Relaxed structures: TiSnSSe3

In a sheet of TiSnSSe3, every Ti atom was replaced by Ge, Zr or Hf. Each began in the structure of TiSnSSe3, and the atoms and the in-plane lattice relaxed within its symmetry.

A sheet of TiSnSSe3, relaxed in PBEsol (GPAW):
6
Lattice="6.4813 0 0 0 3.551 0 0 0 16.1637" pbc="T T F"
Se 5.358 1.775 6.52
S 2.193 0 6.658
Ti 3.204 1.775 7.859
Sn 6.433 0 8.22
Se 4.157 0 9.575
Se 1.34 1.775 9.664

A sheet of TiSnSSe3, relaxed in PBE (CP2K):
6
Lattice="6.6445 0 0 0 3.6327 0 0 0 16.1637" pbc="T T F"
Se 5.504 1.816 6.518
S 2.338 0 6.634
Ti 3.269 1.816 7.834
Sn 6.536 0 8.259
Se 4.24 0 9.602
Se 1.369 1.816 9.649

A sheet of GeSnSSe3, relaxed in PBEsol (GPAW):
6
Lattice="6.32 0 0 0 3.6445 0 0 0 16.1317" pbc="T T F"
Se 5.158 1.822 6.455
S 2.19 0 6.66
Sn 0.014 0 8.023
Ge 3.148 1.822 8.05
Se 4.145 0 9.571
Se 1.145 1.822 9.611

A sheet of GeSnSSe3, relaxed in PBE (CP2K):
6
Lattice="6.4653 0 0 0 3.7281 0 0 0 16.1317" pbc="T T F"
Se 5.278 1.864 6.437
S 2.24 0 6.645
Sn 0.014 0 8.022
Ge 3.219 1.864 8.052
Se 4.243 0 9.589
Se 1.169 1.864 9.625

A sheet of ZrSnSSe3, relaxed in PBEsol (GPAW):
6
Lattice="6.624 0 0 0 3.6923 0 0 0 16.2522" pbc="T T F"
S 2.211 0 6.623
Se 5.634 1.846 6.561
Zr 3.294 1.846 7.87
Sn 6.538 0 8.3
Se 4.27 0 9.671
Se 1.237 1.846 9.707

A sheet of ZrSnSSe3, relaxed in PBE (CP2K):
6
Lattice="6.8458 0 0 0 3.7793 0 0 0 16.2522" pbc="T T F"
S 2.506 0 6.52
Se 5.851 1.89 6.6
Zr 3.385 1.89 7.827
Sn 6.612 0 8.405
Se 4.342 0 9.715
Se 1.264 1.89 9.663

A sheet of HfSnSSe3, relaxed in PBEsol (GPAW):
6
Lattice="6.5918 0 0 0 3.6816 0 0 0 16.2459" pbc="T T F"
Se 5.558 1.841 6.535
S 2.218 0 6.642
Hf 3.276 1.841 7.931
Sn 6.533 0 8.235
Se 4.277 0 9.668
Se 1.21 1.841 9.701

A sheet of HfSnSSe3, relaxed in PBE (CP2K):
6
Lattice="6.7519 0 0 0 3.751 0 0 0 16.2459" pbc="T T F"
S 2.423 0 6.581
Se 5.718 1.876 6.556
Hf 3.337 1.876 7.881
Sn 6.587 0 8.32
Se 4.32 0 9.694
Se 1.247 1.876 9.679

A sheet of GeSnSSe3, held on the lattice of TiSnSSe3, relaxed in PBEsol (GPAW):
6
Lattice="6.4811 0 0 0 3.5511 0 0 0 16.1637" pbc="T T F"
Se 5.284 1.776 6.471
S 2.237 0 6.682
Sn 0.012 0 8.052
Ge 3.221 1.776 8.063
Se 4.255 0 9.585
Se 1.193 1.776 9.643

A sheet of GeSnSSe3, held on the lattice of TiSnSSe3, relaxed in PBE (CP2K):
6
Lattice="6.6422 0 0 0 3.6329 0 0 0 16.1637" pbc="T T F"
Se 5.428 1.816 6.453
S 2.303 0 6.669
Sn 0.009 0 8.05
Ge 3.299 1.816 8.066
Se 4.357 0 9.602
Se 1.21 1.816 9.655
